Relaxed structures: TaMoSe4

In a sheet of TaMoSe4, one Se atom in 24 (next to 1 Mo and 2 Ta) was replaced by Cl or As. All runs used one cell of 36 atoms, in which the atoms and the in-plane lattice relaxed.

Cl substituting for Se (next to 1 Mo and 2 Ta) in a sheet of TaMoSe4, 1 in 24, relaxed in PBE:
36
Lattice="-5.8925 10.1648 0 -5.8925 -10.1648 0 0 0 16.3662" pbc="T T F"
Se -4.867 -5.115 6.522
Se -7.849 -3.354 6.469
Se -1.98 -3.401 6.523
Se -10.766 -1.694 6.522
Se -4.882 -1.681 6.513
Se -1.991 0 6.474
Se -10.766 1.694 6.522
Se -4.882 1.681 6.513
Se -7.849 3.354 6.469
Se -1.98 3.401 6.523
Se -4.867 5.115 6.522
Cl -7.846 0 6.637
Ta -6.87 -5.017 8.172
Mo -9.764 -3.364 8.182
Mo -3.952 -3.394 8.174
Ta -6.837 -1.733 8.205
Ta -0.987 -1.655 8.171
Mo -9.824 0 8.187
Mo -3.914 0 8.185
Ta -6.837 1.733 8.205
Ta -0.987 1.655 8.171
Mo -9.764 3.364 8.182
Mo -3.952 3.394 8.174
Ta -6.87 5.017 8.172
Se -4.871 -5.111 9.831
Se -1.976 -3.399 9.823
Se -10.771 -1.692 9.837
Se -7.853 0 9.844
Se -10.771 1.692 9.837
Se -1.976 3.399 9.823
Se -4.871 5.111 9.831
Se -7.846 -3.376 9.897
Se -4.871 -1.694 9.858
Se -1.978 0 9.88
Se -4.871 1.694 9.858
Se -7.846 3.376 9.897

As substituting for Se (next to 1 Mo and 2 Ta) in a sheet of TaMoSe4, 1 in 24, relaxed in PBE:
36
Lattice="-5.8956 10.2037 0 -5.8956 -10.2037 0 0 0 16.3662" pbc="T T F"
As -7.863 0 6.411
Se -4.869 -5.098 6.537
Se -7.855 -3.37 6.531
Se -1.972 -3.408 6.469
Se -10.775 -1.675 6.531
Se -4.882 -1.709 6.525
Se -1.997 0 6.537
Se -10.775 1.675 6.531
Se -4.882 1.709 6.525
Se -7.855 3.37 6.531
Se -1.972 3.408 6.469
Se -4.869 5.098 6.537
Ta -6.891 -8.452 8.18
Ta -6.896 -5.119 8.177
Mo -9.817 -3.382 8.18
Mo -3.881 -3.393 8.182
Ta -6.866 -1.602 8.208
Mo -9.703 0 8.174
Mo -3.989 0 8.192
Ta -6.866 1.602 8.208
Mo -9.817 3.382 8.18
Mo -3.881 3.393 8.182
Ta -6.896 5.119 8.177
Ta -6.891 8.452 8.18
Se -4.872 -5.1 9.816
Se -7.86 -3.384 9.845
Se -10.773 -1.678 9.827
Se -1.986 0 9.826
Se -10.773 1.678 9.827
Se -7.86 3.384 9.845
Se -4.872 5.1 9.816
Se -7.863 -6.79 9.888
Se -4.868 -1.733 9.859
Se -4.868 1.733 9.859
Se -7.863 6.79 9.888
Se -7.857 0 9.96
